Relaxed structures: NbMo2

In NbMo2, every Mo atom was replaced by W or Re. Each began in the structure of NbMo2, and the atoms and the lattice relaxed within its symmetry.

NbMo2 (I4/mmm), relaxed in optB88-vdW (VASP):
{"group": "I4/mmm", "cell": {"a": 3.204, "c": 9.659}, "sites": [["Mo", "4e", 0, 0, 0.3295], ["Nb", "2a", 0, 0, 0]]}

NbMo2 (I4/mmm), relaxed in revTPSS (VASP):
{"group": "I4/mmm", "cell": {"a": 3.188, "c": 9.607}, "sites": [["Mo", "4e", 0, 0, 0.3295], ["Nb", "2a", 0, 0, 0]]}

NbW2 (I4/mmm), relaxed in revTPSS (VASP):
{"group": "I4/mmm", "cell": {"a": 3.182, "c": 9.611}, "sites": [["Nb", "2a", 0, 0, 0], ["W", "4e", 0, 0, 0.329]]}

NbRe2 (I4/mmm), relaxed in PBE (GPAW):
{"group": "I4/mmm", "cell": {"a": 3.173, "c": 9.48}, "sites": [["Nb", "2a", 0, 0, 0], ["Re", "4e", 0, 0, 0.3335]]}

NbRe2 (I4/mmm), relaxed in optB88-vdW (VASP):
{"group": "I4/mmm", "cell": {"a": 3.184, "c": 9.516}, "sites": [["Nb", "2a", 0, 0, 0], ["Re", "4e", 0, 0, 0.3334]]}

NbRe2 (I4/mmm), relaxed in revTPSS (VASP):
{"group": "I4/mmm", "cell": {"a": 3.153, "c": 9.439}, "sites": [["Nb", "2a", 0, 0, 0], ["Re", "4e", 0, 0, 0.332]]}
